Relaxed structures: SrBi2O4

In SrBi2O4, one Sr atom in 4 was replaced by K, Y or Ba. All runs used one cell of 28 atoms, in which the atoms and the lattice relaxed.

SrBi2O4 (C2/m), relaxed in r2SCAN+D3(BJ)-ATM:
{"group": "C2/m", "cell": {"a": 19.354, "b": 4.33, "c": 6.074, "beta": 94.25}, "sites": [["Bi", "4i", 0.0773, 0.5, 0.2758], ["Bi", "4i", 0.0999, 0, 0.8196], ["O", "4i", 0.0924, 0, 0.1735], ["O", "4i", 0.0932, 0.5, 0.9305], ["O", "4i", 0.1758, 0.5, 0.4173], ["O", "4i", 0.204, 0, 0.854], ["Sr", "4i", 0.2364, 0, 0.2588]]}

SrBi2O4 (C2/m), relaxed in HSE06+D3(BJ):
{"group": "C2/m", "cell": {"a": 18.986, "b": 4.293, "c": 5.915, "beta": 93.38}, "sites": [["Bi", "4i", 0.0736, 0.5, 0.2781], ["Bi", "4i", 0.0991, 0, 0.8126], ["O", "4i", 0.0889, 0, 0.1729], ["O", "4i", 0.091, 0.5, 0.9266], ["O", "4i", 0.1727, 0.5, 0.4223], ["O", "4i", 0.2042, 0, 0.8506], ["Sr", "4i", 0.2348, 0, 0.261]]}

K substituting for Sr in SrBi2O4 (C2/m), 1 in 4, spin-polarized, relaxed in r2SCAN+D3(BJ):
28
Lattice="-0.4247 4.332 5.9005 0.4235 4.3306 -5.8994 -9.5641 -2.1646 -0.262" pbc="T T T"
O -7.639 2.195 -5.209
Bi -1.634 4.29 -4.746
K -4.761 2.121 -4.504
O -6.344 4.503 -3.43
O -3.026 2.18 -2.425
Sr -4.348 4.279 -1.66
Bi -1.175 2.141 -1.613
Bi -1.301 6.515 -1.615
Bi -7.566 2.228 -1.434
O -5.517 6.475 -1.207
O -5.61 2.194 -1.02
O -1.55 4.308 -0.996
O -7.619 0.014 -0.779
O -7.646 4.339 -0.65
O -1.964 6.494 0.416
O -1.22 2.152 0.605
O -8.193 2.153 0.668
O -3.921 4.104 0.743
O -4.017 0.183 0.815
Bi -1.977 4.352 1.127
Bi -8.362 -0.014 1.161
Bi -8.332 4.362 1.361
Sr -5.273 2.199 1.474
O -6.59 4.208 2.377
O -3.478 2.144 3.29
Sr -4.843 4.388 4.265
Bi -7.906 2.107 4.413
O -2.102 4.357 4.92

K substituting for Sr in SrBi2O4 (C2/m), 1 in 4, spin-polarized, relaxed in rVV10:
28
Lattice="-0.3911 4.4339 5.9831 0.3929 4.4253 -5.9765 -9.6567 -2.2172 -0.3255" pbc="T T T"
O -7.615 2.213 -5.252
Bi -1.649 4.429 -4.869
K -4.816 2.189 -4.581
O -6.23 4.633 -3.553
O -3.112 2.215 -2.507
Bi -1.225 2.196 -1.682
Sr -4.425 4.359 -1.724
Bi -1.309 6.654 -1.675
Bi -7.697 2.227 -1.439
O -5.529 6.627 -1.197
O -5.686 2.243 -1.058
O -1.568 4.425 -1.09
O -7.745 -0.001 -0.764
O -7.888 4.433 -0.771
O -1.789 6.642 0.438
O -1.46 2.201 0.508
O -4.045 0.162 0.748
O -8.294 2.208 0.696
O -3.995 4.258 0.722
Bi -1.994 4.414 1.097
Bi -8.376 -0.03 1.302
Bi -8.409 4.459 1.348
Sr -5.286 2.239 1.434
O -6.63 4.231 2.408
O -3.551 2.209 3.339
Sr -4.868 4.509 4.273
Bi -7.946 2.212 4.482
O -2.031 4.43 4.902

K substituting for Sr in SrBi2O4 (C2/m), 1 in 4, spin-polarized, relaxed in r2SCAN+D3(BJ)-ATM:
28
Lattice="-0.4369 4.3376 5.9286 0.4347 4.3346 -5.9263 -9.5891 -2.166 -0.2464" pbc="T T T"
O -7.643 2.198 -5.219
Bi -1.623 4.296 -4.778
K -4.754 2.124 -4.515
O -6.341 4.506 -3.448
O -3.045 2.184 -2.414
Sr -4.368 4.284 -1.653
Bi -1.189 2.145 -1.618
Bi -1.316 6.523 -1.619
Bi -7.589 2.232 -1.416
O -5.538 6.483 -1.189
O -5.632 2.196 -1.007
O -1.556 4.315 -0.999
O -7.643 0.015 -0.767
O -7.666 4.345 -0.635
O -1.966 6.501 0.417
O -1.229 2.155 0.601
O -8.213 2.155 0.684
O -3.925 4.106 0.749
O -4.019 0.187 0.818
Bi -1.978 4.355 1.123
Bi -8.376 -0.014 1.18
Bi -8.345 4.367 1.381
Sr -5.279 2.202 1.487
O -6.601 4.21 2.392
O -3.511 2.148 3.326
Sr -4.872 4.395 4.298
Bi -7.939 2.113 4.46
O -2.119 4.363 4.944

K substituting for Sr in SrBi2O4 (C2/m), 1 in 4, spin-polarized, relaxed in HSE06+D3(BJ):
28
Lattice="-0.3962 4.2922 5.8077 0.3992 4.293 -5.808 -9.4438 -2.1498 -0.2916" pbc="T T T"
O -7.616 2.177 -5.158
Bi -1.613 4.236 -4.661
K -4.738 2.1 -4.45
O -6.308 4.465 -3.392
O -2.962 2.16 -2.414
Sr -4.281 4.238 -1.653
Bi -1.126 2.116 -1.604
Bi -1.245 6.455 -1.612
Bi -7.496 2.21 -1.45
O -5.461 6.41 -1.224
O -5.553 2.178 -1.03
O -1.487 4.264 -0.984
O -7.552 0.015 -0.798
O -7.59 4.3 -0.674
O -1.894 6.432 0.405
O -8.15 2.133 0.625
O -1.14 2.129 0.612
O -3.849 4.069 0.726
O -3.955 0.168 0.798
Bi -8.297 -0.015 1.119
Bi -1.923 4.321 1.12
Bi -8.249 4.322 1.326
Sr -5.198 2.179 1.438
O -6.507 4.17 2.306
O -3.388 2.118 3.219
Sr -4.761 4.345 4.177
Bi -7.814 2.08 4.304
O -2.018 4.317 4.84

Y substituting for Sr in SrBi2O4 (C2/m), 1 in 4, relaxed in r2SCAN+D3(BJ):
28
Lattice="-0.7563 4.2603 6.2375 0.7781 4.2559 -6.2346 -9.5716 -2.1524 0.2739" pbc="T T T"
O -3.126 3.923 -5.202
Bi -1.128 4.217 -5.099
O -6.998 2.129 -4.826
Y -4.453 2.116 -4.519
O -5.45 4.137 -3.686
O -3.287 2.127 -2.572
Bi -1.442 2.116 -1.668
Bi -1.264 6.365 -1.677
Sr -4.411 4.274 -1.443
O -1.697 4.254 -1.032
Bi -7.666 2.119 -0.847
O -5.641 2.083 -0.742
O -5.668 6.416 -0.568
O -8.032 -0.004 -0.203
O -7.817 4.252 -0.184
O -2.253 2.113 0.402
O -1.42 6.367 0.514
O -3.896 4.57 1.012
Bi -1.9 4.264 1.136
O -7.735 2.11 1.399
Sr -5.054 2.118 1.659
Bi -8.196 0.006 1.998
Bi -8.152 4.242 1.987
O -6.181 4.363 2.563
O -3.958 2.103 3.848
Sr -5.144 4.219 4.79
O -2.473 4.224 5.199
Bi -8.476 2.126 5.402

Y substituting for Sr in SrBi2O4 (C2/m), 1 in 4, relaxed in rVV10 (doubtful: this method may have relaxed the cell to another structure than the given one):
28
Lattice="-0.6997 4.3613 6.2386 0.7488 4.3471 -6.2256 -9.632 -2.2313 0.1987" pbc="T T T"
O -3.201 4.054 -5.22
O -7.74 2.163 -5.021
Bi -1.119 4.283 -5.045
Y -4.375 2.154 -4.532
O -5.606 3.987 -3.675
O -3.22 2.168 -2.613
Bi -1.339 2.143 -1.67
Bi -1.246 6.485 -1.69
Sr -4.385 4.341 -1.479
O -1.637 4.319 -1.058
Bi -7.59 2.163 -0.954
O -5.534 2.13 -0.781
O -5.729 6.543 -0.533
O -8.093 0.015 -0.327
O -7.891 4.329 -0.318
O -2.124 2.139 0.504
O -1.36 6.477 0.592
O -3.902 4.59 1.015
Bi -1.85 4.331 1.186
O -7.654 2.147 1.34
Sr -4.992 2.134 1.606
Bi -8.306 0.007 1.903
Bi -8.255 4.32 1.903
O -6.285 4.688 2.559
O -3.98 2.131 3.834
Sr -5.082 4.309 4.744
O -2.381 4.306 5.16
Bi -8.534 2.171 5.309

Y substituting for Sr in SrBi2O4 (C2/m), 1 in 4, relaxed in r2SCAN+D3(BJ)-ATM:
28
Lattice="-0.7799 4.2614 6.2636 0.7873 4.257 -6.2625 -9.6052 -2.1369 0.2961" pbc="T T T"
O -3.127 3.93 -5.219
Bi -1.128 4.229 -5.127
O -7.008 2.132 -4.835
Y -4.455 2.124 -4.528
O -5.459 4.143 -3.694
O -3.311 2.138 -2.569
Bi -1.466 2.129 -1.668
Bi -1.294 6.379 -1.679
Sr -4.439 4.284 -1.438
O -1.726 4.269 -1.035
Bi -7.694 2.123 -0.828
O -5.668 2.088 -0.728
O -5.705 6.427 -0.552
O -8.064 -0.002 -0.181
O -7.848 4.254 -0.168
O -2.269 2.126 0.407
O -1.436 6.383 0.514
O -3.916 4.586 1.022
Bi -1.917 4.28 1.136
O -7.754 2.113 1.417
Sr -5.07 2.125 1.675
Bi -8.214 0.009 2.018
Bi -8.178 4.245 2.004
O -6.208 4.374 2.58
O -4 2.114 3.88
Sr -5.189 4.227 4.821
O -2.516 4.239 5.223
Bi -8.523 2.132 5.449

Y substituting for Sr in SrBi2O4 (C2/m), 1 in 4, relaxed in HSE06+D3(BJ):
28
Lattice="-0.7166 4.2289 6.1258 0.7234 4.2224 -6.1232 -9.4144 -2.1196 0.2156" pbc="T T T"
O -3.116 3.919 -5.122
Bi -1.127 4.202 -4.994
O -6.994 2.114 -4.792
Y -4.414 2.106 -4.461
O -5.446 4.096 -3.628
O -3.219 2.118 -2.556
Bi -1.376 2.114 -1.673
Bi -1.218 6.328 -1.671
Sr -4.328 4.248 -1.45
O -1.632 4.231 -1.036
Bi -7.564 2.109 -0.894
O -5.558 2.076 -0.771
O -5.597 6.374 -0.6
O -7.928 0 -0.257
O -7.726 4.222 -0.23
O -2.175 2.109 0.404
O -1.401 6.331 0.515
O -3.838 4.531 0.981
Bi -1.854 4.239 1.128
O -7.658 2.097 1.333
Sr -4.975 2.109 1.602
Bi -8.112 0.007 1.925
Bi -8.072 4.214 1.922
O -6.121 4.352 2.508
O -3.844 2.1 3.742
Sr -5.015 4.198 4.675
O -2.344 4.21 5.085
Bi -8.33 2.113 5.246

Ba substituting for Sr in SrBi2O4 (C2/m), 1 in 4, relaxed in r2SCAN+D3(BJ):
28
Lattice="-0.4844 4.3533 6.0593 0.4833 4.3526 -6.0588 -9.6804 -2.1753 -0.1812" pbc="T T T"
O -7.56 2.175 -5.172
Bi -1.518 4.37 -5.014
Ba -4.748 2.181 -4.558
O -6.065 4.428 -3.607
O -3.137 2.175 -2.505
Bi -1.285 2.178 -1.684
Bi -1.38 6.53 -1.691
Sr -4.458 4.349 -1.646
Bi -7.664 2.173 -1.25
O -1.671 4.346 -1.082
O -5.659 6.529 -1.068
O -5.668 2.178 -1.017
O -7.775 -0.001 -0.556
O -7.792 4.354 -0.571
O -1.651 2.178 0.425
O -1.972 6.53 0.368
O -3.994 0.121 0.787
O -4.001 4.234 0.795
O -8.053 2.177 0.873
Bi -2.008 4.338 1.047
Bi -8.357 0.011 1.506
Sr -5.279 2.173 1.492
Bi -8.364 4.342 1.492
O -6.571 4.279 2.454
O -3.677 2.18 3.46
Sr -4.942 4.359 4.411
Bi -8.146 2.18 4.802
O -2.145 4.362 4.977

Ba substituting for Sr in SrBi2O4 (C2/m), 1 in 4, relaxed in rVV10:
28
Lattice="-0.4943 4.4272 6.1288 0.4936 4.4264 -6.1283 -9.6961 -2.2127 -0.1683" pbc="T T T"
O -7.61 2.21 -5.213
Bi -1.483 4.445 -5.048
Ba -4.758 2.217 -4.601
O -6.055 4.509 -3.633
O -3.148 2.205 -2.533
Bi -1.249 2.215 -1.71
Sr -4.455 4.425 -1.658
Bi -1.335 6.64 -1.717
Bi -7.705 2.211 -1.274
O -1.633 4.42 -1.098
O -5.658 6.632 -1.06
O -5.673 2.222 -1.011
O -7.869 -0.003 -0.584
O -7.929 4.428 -0.605
O -1.863 6.64 0.415
O -1.558 2.215 0.465
O -4.006 0.116 0.794
O -4.017 4.313 0.804
O -8.125 2.215 0.898
Bi -1.987 4.41 1.084
Bi -8.409 0.011 1.545
Sr -5.284 2.21 1.515
Bi -8.421 4.416 1.534
O -6.574 4.346 2.493
O -3.694 2.223 3.503
Sr -4.959 4.43 4.47
Bi -8.192 2.216 4.845
O -2.103 4.435 5.032

Ba substituting for Sr in SrBi2O4 (C2/m), 1 in 4, relaxed in r2SCAN+D3(BJ)-ATM:
28
Lattice="-0.5106 4.3557 6.1059 0.5093 4.355 -6.1055 -9.718 -2.1763 -0.1438" pbc="T T T"
O -7.554 2.176 -5.178
Bi -1.495 4.373 -5.065
Ba -4.731 2.182 -4.58
O -6.049 4.429 -3.627
O -3.166 2.176 -2.491
Bi -1.306 2.179 -1.69
Bi -1.402 6.533 -1.696
Sr -4.486 4.35 -1.635
Bi -7.698 2.175 -1.209
O -1.685 4.349 -1.085
O -5.701 2.18 -0.99
O -5.693 6.532 -1.042
O -7.807 -0.001 -0.519
O -7.826 4.356 -0.533
O -1.654 2.179 0.422
O -1.979 6.534 0.368
O -3.999 0.124 0.798
O -4.006 4.234 0.805
O -8.075 2.179 0.914
Bi -2.011 4.34 1.043
Bi -8.374 0.011 1.549
Sr -5.289 2.175 1.519
Bi -8.381 4.345 1.536
O -6.579 4.284 2.48
O -3.733 2.182 3.519
Sr -4.997 4.362 4.469
Bi -8.207 2.181 4.89
O -2.185 4.364 5.02

Ba substituting for Sr in SrBi2O4 (C2/m), 1 in 4, relaxed in HSE06+D3(BJ):
28
Lattice="-0.447 4.3164 5.9309 0.446 4.3157 -5.9305 -9.5372 -2.1569 -0.2255" pbc="T T T"
O -7.519 2.156 -5.104
Bi -1.503 4.33 -4.886
Ba -4.734 2.161 -4.47
O -6.03 4.4 -3.551
O -3.062 2.155 -2.49
Bi -1.226 2.16 -1.666
Bi -1.307 6.474 -1.675
Sr -4.374 4.316 -1.643
Bi -7.576 2.154 -1.291
O -1.596 4.311 -1.064
O -5.581 6.472 -1.081
O -5.594 2.161 -1.038
O -7.705 -0.001 -0.6
O -7.73 4.316 -0.618
O -1.613 2.16 0.421
O -1.875 6.475 0.372
O -3.926 0.105 0.766
O -7.994 2.158 0.809
O -3.934 4.213 0.774
Bi -1.957 4.304 1.047
Bi -8.276 0.011 1.446
Sr -5.204 2.156 1.439
Bi -8.287 4.305 1.43
O -6.502 4.234 2.38
O -3.559 2.163 3.359
Sr -4.824 4.318 4.286
Bi -8.014 2.162 4.631
O -2.03 4.323 4.867
